Crystal record: Li3Te4TaO12 (P1)

This crystal was built from Li3Te4VO12 (P1) by replacing V by Ta.

We optimised the atoms and lattice with plane-wave PBE in VASP. We then ran the hybrid HSE06 (VASP) and r2SCAN (VASP) on the result.

Computing times, on virtual CPUs of a shared server
Method | k-points | One run
PBE (VASP) | 4×4×3 | 4.9 min on 2 CPUs
r2SCAN (VASP) | 4×4×3 | 3.5 min on 8 CPUs
HSE06 (VASP) | 2×2×2 | 5.7 min on 8 CPUs
One run is the wall time to compute the 20-atom cell from scratch, at fixed geometry with those k-points, plus any analysis of its bands, orbitals and charges, which differs between methods.

Spin-orbit coupling is left out of the properties listed below, though the crystal holds Te.

Method | Band gap (eV) | Formation energy (eV/atom) | Volume per atom (Å³) | Harmonic-mean electron mass (m_e)
PBE | 3.05 | −1.599 | 14.67 | 1.545
HSE06 | 4.23 | n/a | n/a | n/a
r2SCAN | 3.41 | n/a | n/a | 1.429

In PBE the gap is indirect; the valence edge is mainly O p; the conduction edge is mainly Te p and O p. The machine-learned potential PET-OMAD-S+D3(BJ) has no result, as it relaxes the crystal to another structure.

The crystal is triclinic (P1). Its primitive cell in fractional coordinates:
a, b, c = 5.675, 6.574, 7.999 Å; α, β, γ = 95.38°, 92.37°, 98.56°
Li 0.4518 0.0289 0.7729
Li 0.0184 0.4016 0.7836
Li 0.4681 0.0511 0.2493
O 0.3253 0.2457 0.4028
O 0.1047 0.0492 0.7641
O 0.2981 0.9056 0.0488
O 0.2188 0.6141 0.4081
O 0.8636 0.6481 0.8796
O 0.361 0.506 0.7365
O 0.765 0.5099 0.2223
O 0.1314 0.2973 0.0797
O 0.9051 0.2979 0.5471
O 0.6604 0.2512 0.893
O 0.8224 0.0758 0.2748
O 0.6121 0.9042 0.5875
Ta 0.0054 0.3618 0.2901
Te 0.0041 0.9728 0.9838
Te 0.4843 0.5118 0.5152
Te 0.9206 0.0023 0.522
Te 0.5796 0.5055 0.9684